Orthorhombic Lu4CS3 from first principles

This crystal was modelled from Sc4CS3 (Cmmm) by replacing Sc by Lu.

VASP relaxed the cell in r2SCAN, with PBE PAW potentials (C, S, Lu), a 520 eV cutoff, Gaussian smearing of 0.1 eV. A copy was also relaxed with PBEsol (VASP) and the machine-learned potential PET-OMAD-S.

Computing times, on virtual CPUs of a shared Intel Xeon server
Method | k-points | One run
r2SCAN (VASP) | 7×7×11 | not given
r2SCAN (GPAW) | 7×7×11 | 6.2 min on 8 CPUs
PBEsol (VASP) | 7×7×11 | not given
TM (VASP) | 7×7×11 | not given
PET-OMAD-S | n/a | under 1 s on 1 CPU
One run is the wall time to compute the 8-atom cell from scratch, at fixed geometry with those k-points, plus any analysis of its bands, orbitals and charges, which differs between methods.

The formation energy's elemental references include diamond-cubic C and the S8 molecule. The density of states is a broadened average over interpolated bands, and can be 20% or more from the value at the Fermi level itself.

data_Lu4CS3
_symmetry_space_group_name_H-M 'Cmmm'
_symmetry_Int_Tables_number 65
_cell_length_a 7.572
_cell_length_b 10.597
_cell_length_c 3.693
_cell_angle_alpha 90
_cell_angle_beta 90
_cell_angle_gamma 90
loop_
_atom_site_label
_atom_site_fract_x
_atom_site_fract_y
_atom_site_fract_z
C1 0 0.5 0.5
S1 0 0 0.5
S2 0.25 0.25 0
Lu1 0.2829 0 0
Lu2 0 0.2707 0.5

Property | r2SCAN | PBEsol | PET-OMAD-S
Formation energy (eV/atom) | −1.881 | −1.705 | −1.569
Volume per atom (Å³) | 18.52 | 17.89 | 17.93
Bulk modulus (GPa) | n/a | n/a | 97
Density of states within 0.4 eV of E_F (states/eV per atom) | 0.24 | 0.25 | n/a

It has no band gap in r2SCAN, and the states at the Fermi level are mainly Lu d.

At 0 K, PET-OMAD-S finds no imaginary vibration in a supercell of 64 atoms.